Relaxed structures: SnTiO3

In SnTiO3, one Ti atom in 6 was replaced by V or Ga. All runs used one cell of 30 atoms, in which the atoms and the lattice relaxed.

SnTiO3 (P-1), relaxed in r2SCAN+rVV10:
{"group": "P-1", "cell": {"a": 5.061, "b": 5.061, "c": 7.445, "alpha": 90.0, "beta": 70.14, "gamma": 60.0}, "sites": [["O", "2i", 0.1025, 0.8036, 0.3444], ["O", "2i", 0.2505, 0.5531, 0.6557], ["O", "2i", 0.4592, 0.0939, 0.3443], ["Sn", "2i", 0.2138, 0.3931, 0.1791], ["Ti", "2i", 0.3402, 0.8299, 0.4897]]}

SnTiO3 (started in P-1), relaxed in rVV10 (doubtful: it relaxed to a cell whose proportions differ from the given one's by over 8%):
{"group": "R-3", "cell": {"a": 5.152, "c": 20.466}, "sites": [["O", "18f", 0.0008, 0.3588, 0.5529], ["Sn", "6c", 0, 0, 0.3915], ["Ti", "6c", 0, 0, 0.1717]]}

V substituting for Ti in SnTiO3 (P-1), 1 in 6, spin-polarized, relaxed in r2SCAN+rVV10:
30
Lattice="0.0234 2.8994 -6.8443 -0.0196 -8.7286 -0.0132 -7.5868 -4.3812 0.0124" pbc="T T T"
Sn -2.538 -7.303 -5.639
Sn -5.049 -2.934 -5.621
Sn -0.011 -2.899 -5.618
O -5.975 -10.116 -4.513
O -5.788 -7.287 -4.49
O -3.425 -5.748 -4.496
O -5.94 -4.469 -4.484
O -0.907 -4.457 -4.509
O -3.233 -2.977 -4.464
O -0.899 -1.36 -4.474
O -3.407 -0.134 -4.484
O -0.737 1.454 -4.489
Ti -5.055 -8.761 -3.501
Ti -7.555 -4.368 -3.456
V -2.579 -4.369 -3.481
Ti -5.03 -5.841 -3.364
Ti -0.039 -5.784 -3.423
Ti -2.482 -1.466 -3.306
O -6.882 -11.649 -2.362
O -4.174 -10.127 -2.372
O -6.679 -8.852 -2.365
O -4.314 -7.306 -2.358
O -1.674 -5.684 -2.389
O -6.675 -5.74 -2.35
O -4.149 -4.471 -2.338
O -1.774 -2.935 -2.346
O -1.616 -0.096 -2.328
Sn -7.561 -7.31 -1.224
Sn -2.528 -7.251 -1.226
Sn -5.071 -2.916 -1.209

V substituting for Ti in SnTiO3 (P-1), 1 in 6, spin-polarized, relaxed in rVV10 (doubtful: it relaxed to a cell whose proportions differ from the given one's by over 8%):
30
Lattice="0.01 2.9608 -6.82 -0.0045 -8.8853 -0.0011 -7.7092 -4.4465 0.0089" pbc="T T T"
Sn -2.568 -7.42 -5.649
Sn -5.116 -2.979 -5.618
Sn -0.005 -2.953 -5.626
O -6.068 -10.258 -4.498
O -5.857 -7.395 -4.487
O -3.482 -5.781 -4.508
O -6.059 -4.55 -4.475
O -0.927 -4.549 -4.491
O -3.283 -3.006 -4.47
O -0.922 -1.367 -4.487
O -3.478 -0.132 -4.504
O -0.747 1.491 -4.489
Ti -5.113 -8.884 -3.5
V -2.587 -4.505 -3.466
Ti -0.011 0.019 -3.472
Ti 0.001 -5.886 -3.373
Ti -5.145 -5.911 -3.311
Ti -2.551 -1.536 -3.32
O -7.003 -11.839 -2.324
O -4.217 -10.257 -2.331
O -6.774 -8.995 -2.328
O -4.385 -7.406 -2.336
O -6.782 -5.81 -2.309
O -1.673 -5.769 -2.325
O -4.207 -4.546 -2.315
O -1.826 -2.996 -2.326
O -1.645 -0.124 -2.318
Sn -7.7 -7.424 -1.176
Sn -2.563 -7.408 -1.18
Sn -5.152 -2.946 -1.182

Ga substituting for Ti in SnTiO3 (P-1), 1 in 6, relaxed in r2SCAN+rVV10:
30
Lattice="-0.0359 2.898 -6.6491 -0.0032 -8.7385 -0.0176 -7.5702 -4.3716 -0.0536" pbc="T T T"
Sn -7.58 -7.294 -5.551
Sn -2.533 -7.277 -5.52
Sn -5.044 -2.923 -5.528
O -5.958 -4.478 -4.451
O -5.956 -10.118 -4.442
O -5.797 -7.285 -4.439
O -3.436 -5.769 -4.428
O -0.883 -4.46 -4.42
O -3.29 -2.901 -4.428
O -0.911 -1.365 -4.41
O -3.427 -0.099 -4.413
O -0.738 1.453 -4.406
Ti -5.068 -8.747 -3.396
Ti -5.033 -5.815 -3.352
Ga -2.542 -4.377 -3.365
Ti -0.054 -5.812 -3.325
Ti -2.542 -1.505 -3.331
Ti -0.019 -0.007 -3.339
O -6.862 -11.667 -2.326
O -4.179 -10.101 -2.29
O -6.694 -8.845 -2.309
O -4.35 -7.3 -2.287
O -1.661 -5.763 -2.275
O -6.704 -5.742 -2.311
O -4.194 -4.453 -2.293
O -1.792 -2.918 -2.274
O -1.652 -0.097 -2.278
Sn -2.558 -7.288 -1.195
Sn -5.074 -2.928 -1.2
Sn -0.038 -2.926 -1.168

Ga substituting for Ti in SnTiO3 (P-1), 1 in 6, relaxed in rVV10 (doubtful: it relaxed to a cell whose proportions differ from the given one's by over 8%):
30
Lattice="-0.0327 2.9649 -6.659 -0.0012 -8.9156 -0.0069 -7.7212 -4.4584 -0.043" pbc="T T T"
Sn -7.731 -7.438 -5.559
Sn -2.583 -7.422 -5.529
Sn -5.146 -2.981 -5.54
O -6.088 -4.584 -4.458
O -6.077 -10.3 -4.441
O -5.892 -7.434 -4.439
O -3.519 -5.871 -4.437
O -0.898 -4.567 -4.432
O -3.338 -2.947 -4.441
O -0.938 -1.368 -4.429
O -3.505 -0.108 -4.422
O -0.729 1.483 -4.425
Ti -5.165 -8.919 -3.368
Ti -5.141 -5.934 -3.353
Ga -2.59 -4.461 -3.352
Ti -0.042 -5.932 -3.33
Ti -2.59 -1.52 -3.341
Ti -0.018 -0.003 -3.339
O -7.01 -11.897 -2.301
O -4.246 -10.282 -2.265
O -6.812 -9.038 -2.282
O -4.455 -7.44 -2.263
O -1.668 -5.866 -2.254
O -6.829 -5.838 -2.295
O -4.277 -4.56 -2.271
O -1.841 -2.957 -2.258
O -1.672 -0.108 -2.266
Sn -2.602 -7.427 -1.169
Sn -5.169 -2.98 -1.18
Sn -0.035 -2.979 -1.151
